Crystal record: Ba4SbAsBr2 (I-4m2)

Ba4SbAsBr2 was built from Sr2SbBr (I41/amd) by replacing 50% of the Sb by As in an ordered pattern, then replacing Sr by Ba.

How was it computed?
The geometry is from r2SCAN (VASP, 520 eV cutoff) under symmetry constraints. Single-point runs followed with the hybrid HSE06 (VASP). Values from PBEsol (GPAW) follow a separate relaxation.

Computing times, on virtual CPUs of a shared AMD EPYC server
Method | k-points | One run
r2SCAN (VASP) | 5×5×5 | not given
PBEsol (GPAW) | 5×5×5 | 7.2 min on 2 CPUs
LAK (VASP) | 5×5×5 | not given
r2SCAN0 (VASP) | 3×3×3 | not given
HSE06 (VASP) | 3×3×3 | not given
One run is the wall time to compute the 8-atom cell from scratch, at fixed geometry with those k-points, plus any analysis of its bands, orbitals and charges, which differs between methods.

Spin-orbit coupling is left out of the properties listed below, though the crystal holds Sb. The formation energy's elemental references include the Br2 molecule.

Where are the atoms?
The crystal is tetragonal (I-4m2). Its primitive cell in POSCAR format:
Ba4SbAsBr2
1.0
-3.405 3.405 6.9995
3.405 -3.405 6.9995
3.405 3.405 -6.9995
Br Ba As Sb
2 4 1 1
Direct
0 0 0
0.75 0.25 0.5
0.7428 0.7428 0
0.0212 0.5212 0.5
0.4788 0.9788 0.5
0.2572 0.2572 0
0.25 0.75 0.5
0.5 0.5 0

What does the calculation predict?
Property | r2SCAN | HSE06 | PBEsol
Band gap (eV) | 0.89 | 1.19 | 0.40
Formation energy (eV/atom) | −1.884 | n/a | −1.607
Volume per atom (Å³) | 40.58 | n/a | 38.78
Bulk modulus (GPa) | 26 | n/a | 27
Harmonic-mean electron mass (m_e) | 0.383 | n/a | n/a

In r2SCAN the gap is indirect; the valence edge is mainly Sb p and As p; the conduction edge is mainly Ba d. r2SCAN0 typically makes a semiconductor's gap 0.7 eV too wide. The hybrid r2SCAN0 in the program VASP disagrees on the band gap, giving 1.97 eV. Local-orbital LDA in the program SIESTA disagrees on the harmonic-mean electron mass, giving 0.280 m_e.

What is known of its stability?
At 0 K, PBEsol finds no imaginary vibration at the zone centre.